Magnetic moments of ScV2Ru5B2 (Cmmm)

The starting structure is that of ScNb2Ru5B2 (Cmmm), with Nb replaced by V.

VASP relaxed the atoms and the lattice in PBE, with PBE PAW potentials (B, Sc_sv, V_pv, Ru_pv), a 520 eV cutoff, Gaussian smearing of 0.1 eV and 3×3×9 k-points along the computed cell's own vectors. The spins are collinear and spin–orbit coupling is left out, so no moment has an orbital part. An atom's moment is the part within a sphere round it, so the atoms' moments needn't add up to the cell's.

Computing times, on virtual CPUs of a shared Intel Xeon server
Method | k-points | Work | Runs | Total CPU time
PBE (VASP) | 3×3×9 | 1 cell of 20 atoms, relaxed | 4 | 3.7 h
A total includes any relaxation, mostly from another method's geometry, and further runs for band edges, spin states, other properties or references, whose cells and meshes can differ.

The PBE formation energy is against the pure elements, each relaxed by the same method, and has no fitted corrections. In a test on known compounds, such values lay typically 0.05 eV per atom from measured enthalpies, and over 0.18 in one case of ten. It doesn't show whether the crystal is stable against other compounds.

Property | Method and value
Net spin moment of the 20-atom cell | PBE gives 0.00 μB
Formation energy | PBE gives −0.472 eV/atom
Volume | PBE gives 12.73 Å³ per atom

In PBE the state given has no atom with a moment of 0.1 μB or more, and no gap or one of under 0.1 eV. Its spins started with sizes of 2.5 μB on V. The crystal was first relaxed from a start with parallel spins, and two other patterns of signs were then tried at that geometry. Both ended with much the same moments as the first. An order that wasn't tried may lie lower. The relaxation kept the symmetry of the atoms and their starting spins. Any distortions of under 0.02 Å were then averaged out.

The crystal is orthorhombic (Cmmm). Its 20-atom cell in fractional coordinates:
a, b, c = 9.253, 9.253, 2.974 Å; α, β, γ = 90°, 90°, 90.03°
B 0.3756 0.3756 0
B 0.6244 0.6244 0
B 0.8767 0.1233 0
B 0.1233 0.8767 0
Sc 0.1754 0.1754 0
Sc 0.8246 0.8246 0
V 0.5 0 0
V 0 0.5 0
V 0.6755 0.3245 0
V 0.3245 0.6755 0
Ru 0.5 0.5 0.5
Ru 0 0 0.5
Ru 0.4385 0.2159 0.5
Ru 0.5615 0.7841 0.5
Ru 0.9195 0.2907 0.5
Ru 0.0805 0.7093 0.5
Ru 0.7093 0.0805 0.5
Ru 0.2907 0.9195 0.5
Ru 0.7841 0.5615 0.5
Ru 0.2159 0.4385 0.5

Spin moments in μB, in the same order of atoms:
PBE: 0.00 0.00 0.00 0.00 0.00 0.00 0.00 0.00 0.00 0.00 0.00 0.00 0.00 0.00 0.00 0.00 0.00 0.00 0.00 0.00